Mo7Ir3 (P3m1)

Mo7Ir3 was modelled from Ru7Ir3 (P3m1; itself made from Ru by substitution) by replacing Ru by Mo.

Method
Structure relaxed by PBEsol in the program Quantum ESPRESSO. Relaxed separately: the machine-learned potential MACE-MPA-0 and PBE (VASP).

Computing times, on virtual CPUs of a shared server
Method | k-points | One run
PBEsol (Quantum ESPRESSO) | 13×13×2 | 5.5 min on 8 CPUs
PBE (VASP) | 13×13×2 | not given
r2SCAN (VASP) | 13×13×2 | not given
MACE-MPA-0 | n/a | under 1 s on 1 CPU
One run is the wall time to compute the 10-atom cell from scratch, at fixed geometry with those k-points, plus any analysis of its bands, orbitals and charges, which differs between methods.

A machine-learned potential finds that this structure, once disturbed, distorts and gains at least 74 meV per atom. The density of states is a broadened average over interpolated bands, and can be 20% or more from the value at the Fermi level itself.

Properties
Property | PBEsol | MACE-MPA-0 | PBE
Formation energy (eV/atom) | 0.044 | 0.047 | 0.040
Volume per atom (Å³) | 14.94 | 15.25 | 15.45
Density of states at E_F (states/eV per atom) | 0.91 | n/a | 0.95

It has no band gap in PBEsol, and the states at the Fermi level are mainly Mo d.

Stability
At 0 K, MACE-MPA-0 finds it unstable, with imaginary vibration at the zone centre (down to 63i cm⁻¹). In PBEsol it is unstable against its elements.

Structure
data_Mo7Ir3
_symmetry_space_group_name_H-M 'P3m1'
_symmetry_Int_Tables_number 156
_cell_length_a 2.745
_cell_length_b 2.745
_cell_length_c 22.901
_cell_angle_alpha 90
_cell_angle_beta 90
_cell_angle_gamma 120
loop_
_atom_site_label
_atom_site_fract_x
_atom_site_fract_y
_atom_site_fract_z
Mo1 0.6667 0.3333 0.1516
Mo2 0.6667 0.3333 0.3452
Mo3 0.3333 0.6667 0.45
Mo4 0.3333 0.6667 0.6435
Mo5 0.6667 0.3333 0.7481
Mo6 0.3333 0.6667 0.8534
Mo7 0.6667 0.3333 0.9581
Ir1 0.3333 0.6667 0.0553
Ir2 0.3333 0.6667 0.2481
Ir3 0.6667 0.3333 0.5466